Computed properties of AuAlSe2 (Pccm)

AuAlSe2 was modelled from AuAlS2 (Pccm) by replacing S by Se.

The geometry is from HSE06+D3 (VASP, 450 eV cutoff) under symmetry constraints. Values from r2SCAN+D3(BJ) (our DFT code), r2SCAN+rVV10+SOC (our DFT code) and the machine-learned potential PET-OMat-S+D3(BJ) follow a separate relaxation.

Computing times, on virtual CPUs of a shared AMD EPYC server
Method | k-points | One run
HSE06+D3 (VASP) | 3×2×2 | not given
r2SCAN+D3(BJ) (our DFT code) | 6×4×4 | 40 s on 1 CPU
r2SCAN+rVV10+SOC (our DFT code) | 6×4×4 | 46 s on 2 CPUs
DD-RSH-CAM (VASP) | 3×2×2 | not given
PET-OMat-S+D3(BJ) | n/a | under 1 s on 1 CPU
One run is the wall time to compute the 8-atom cell from scratch, at fixed geometry with those k-points, plus any analysis of its bands, orbitals and charges, which differs between methods. One run of DD-RSH-CAM (VASP) leaves out the run for its permittivity. Semilocal runs correct the energies, forces and stresses of HSE06+D3 (VASP) for a coarse k-mesh, and a single run's time leaves them out.

HSE06+D3 (VASP): In tests on layered crystals, this functional mostly had a layer's own lattice within 1%, but put the layers 2 to 3% too far apart. The HSE06+D3 k-mesh is coarse, which can put its gap about 0.1 eV off.

data_AuAlSe2
_symmetry_space_group_name_H-M 'Pccm'
_symmetry_Int_Tables_number 49
_cell_length_a 5.068
_cell_length_b 6.644
_cell_length_c 6.214
_cell_angle_alpha 90
_cell_angle_beta 90
_cell_angle_gamma 90
loop_
_atom_site_label
_atom_site_fract_x
_atom_site_fract_y
_atom_site_fract_z
Al1 0 0.5 0.25
Se1 0.2627 0.3067 0
Au1 0 0 0

Al has 4 Se at 2.42 Å.

Property | HSE06+D3 | r2SCAN+D3(BJ) | r2SCAN+rVV10+SOC | PET-OMat-S+D3(BJ)
Band gap (eV) | 2.43 | 1.77 | 1.54 | n/a
Formation energy (eV/atom) | n/a | −0.629 | −0.607 | −0.498
Volume per atom (Å³) | 26.15 | 25.36 | 25.29 | 24.77
Bulk modulus (GPa) | n/a | n/a | n/a | 26
Harmonic-mean electron mass (m_e) | n/a | 0.463 | 0.414 | n/a
Harmonic-mean hole mass (m_e) | n/a | 0.34 | 0.32 | n/a

In HSE06+D3 the gap is indirect. The hybrid DD-RSH-CAM in the program VASP disagrees on the band gap, giving 3.05 eV.

At 0 K, HSE06+D3 finds no imaginary vibration at the zone centre.